Orthorhombic HfFeH2 from first principles

HfFeH2 was derived from TiFeH2 (P2/m) by replacing Ti by Hf.

Method
PBEsol: plane-wave DFT (VASP), gave the structure
MACE-MPA-0: machine-learned potential, relaxed for itself

Computing times, on virtual CPUs of a shared server
Method | k-points | One run
PBEsol (VASP) | 8×14×8 | not given
rSCAN (Quantum ESPRESSO) | 8×14×8 | 4 min on 16 CPUs
MACE-MPA-0 | n/a | under 1 s on 1 CPU
One run is the wall time to compute the 8-atom cell from scratch, at fixed geometry with those k-points, plus any analysis of its bands, orbitals and charges, which differs between methods.

A machine-learned potential finds that this structure, once disturbed, distorts and gains at least 37 meV per atom. The properties listed below are for a state without spin. A further run found that under PBEsol a magnetic state lies lower, so the missing moment comes from the set-up and isn't that functional's prediction. The density of states is a broadened average over interpolated bands, and can be 20% or more from the value at the Fermi level itself.

Structure
{"space_group": "Cmmm (No. 65)", "abc_angstrom": [6.325, 7.17, 2.937], "angles": [90, 90, 90], "sites": [["H", "4e", 0.25, 0.25, 0], ["H", "2b", 0, 0.5, 0], ["H", "2d", 0, 0, 0.5], ["Hf", "4j", 0, 0.2798, 0.5], ["Fe", "4g", 0.2064, 0, 0]]}

Stability
At 0 K, MACE-MPA-0 finds it unstable, with imaginary vibration at the zone centre (down to 277i cm⁻¹).

Properties
Formation energy (eV/atom): PBEsol gives −0.317, MACE-MPA-0 gives −0.260
Volume per atom (Å³): PBEsol gives 8.33, MACE-MPA-0 gives 8.75
Bulk modulus (GPa): MACE-MPA-0 gives 191
Density of states at E_F (states/eV per atom): PBEsol gives 0.55

It has no band gap in PBEsol, and the states at the Fermi level are mainly Fe d and Hf d.